Relaxed structures: Ge5Si3

One point defect at a time was put into Ge5Si3: Si vacancy (site 2 of 3); Ge-on-Si antisite (site 3 of 3); Ge vacancy (site 3 of 5). The perfect cell has 32 atoms. Its lattice was held, and the atoms relaxed.

Ge5Si3 (P3m1), relaxed in PBE (GPAW):
{"group": "P3m1", "cell": {"a": 3.985, "c": 13.087}, "sites": [["Ge", "1a", 0, 0, 0.5879], ["Ge", "1a", 0, 0, 0.9112], ["Ge", "1b", "1/3", "2/3", 0.6541], ["Ge", "1b", "1/3", "2/3", 0.8451], ["Ge", "1c", "2/3", "1/3", 0.1578], ["Si", "1a", 0, 0, 0.0962], ["Si", "1a", 0, 0, 0.4023], ["Si", "1c", "2/3", "1/3", 0.3456]]}

A neutral Si vacancy (site 2 of 3) in Ge5Si3 (P3m1), 32-atom cell, spin-polarized, relaxed in PBE (GPAW):
{"group": "P3m1", "cell": {"a": 7.97, "c": 13.087}, "sites": [["Ge", "1a", 0, 0, 0.0499], ["Ge", "1a", 0, 0, 0.4162], ["Ge", "1b", "1/3", "2/3", 0.8432], ["Ge", "1c", "2/3", "1/3", 0.1543], ["Ge", "1c", "2/3", "1/3", 0.3452], ["Ge", "3d", 0.001, 0.5005, 0.4116], ["Ge", "3d", 0.0052, 0.5026, 0.0928], ["Ge", "3d", 0.1576, 0.3151, 0.1508], ["Ge", "3d", 0.1647, 0.3294, 0.3434], ["Ge", "3d", 0.3381, 0.169, 0.8465], ["Si", "1a", 0, 0, 0.6022], ["Si", "1b", "1/3", "2/3", 0.6551], ["Si", "3d", 0.0005, 0.5002, 0.5985], ["Si", "3d", 0.0023, 0.5012, 0.9084], ["Si", "3d", 0.3351, 0.1675, 0.6579]]}

A neutral Ge-on-Si antisite (site 3 of 3) in Ge5Si3 (P3m1), 32-atom cell, relaxed in PBE (GPAW):
{"group": "P3m1", "cell": {"a": 7.97, "c": 13.087}, "sites": [["Ge", "1a", 0, 0, 0.6546], ["Ge", "1a", 0, 0, 0.8456], ["Ge", "1b", "1/3", "2/3", 0.1549], ["Ge", "1b", "1/3", "2/3", 0.345], ["Ge", "1c", "2/3", "1/3", 0.0887], ["Ge", "1c", "2/3", "1/3", 0.4121], ["Ge", "3d", 0.0001, 0.5, 0.8422], ["Ge", "3d", 0.1668, 0.3337, 0.0892], ["Ge", "3d", 0.1671, 0.3341, 0.4115], ["Ge", "3d", 0.3334, 0.1667, 0.155], ["Ge", "3d", 0.3334, 0.1667, 0.346], ["Si", "1c", "2/3", "1/3", 0.5976], ["Si", "1c", "2/3", "1/3", 0.9037], ["Si", "3d", 0.0003, 0.5001, 0.6543], ["Si", "3d", 0.167, 0.334, 0.9044], ["Si", "3d", 0.1691, 0.3381, 0.5966]]}

A neutral Ge vacancy (site 3 of 5) in Ge5Si3 (P3m1), 32-atom cell, relaxed in PBE (GPAW):
{"group": "P3m1", "cell": {"a": 7.97, "c": 13.087}, "sites": [["Ge", "1a", 0, 0, 0.1843], ["Ge", "1b", "1/3", "2/3", 0.0872], ["Ge", "1b", "1/3", "2/3", 0.4114], ["Ge", "1c", "2/3", "1/3", 0.8462], ["Ge", "3d", 0.0021, 0.5011, 0.3424], ["Ge", "3d", 0.1661, 0.3321, 0.8422], ["Ge", "3d", 0.3212, 0.1606, 0.0943], ["Ge", "3d", 0.3229, 0.1615, 0.4055], ["Ge", "3d", 0.5004, 0.0008, 0.152], ["Si", "1b", "1/3", "2/3", 0.5977], ["Si", "1b", "1/3", "2/3", 0.902], ["Si", "1c", "2/3", "1/3", 0.6535], ["Si", "3d", 0.166, 0.3321, 0.6533], ["Si", "3d", 0.3305, 0.1652, 0.9066], ["Si", "3d", 0.3324, 0.1662, 0.5943]]}
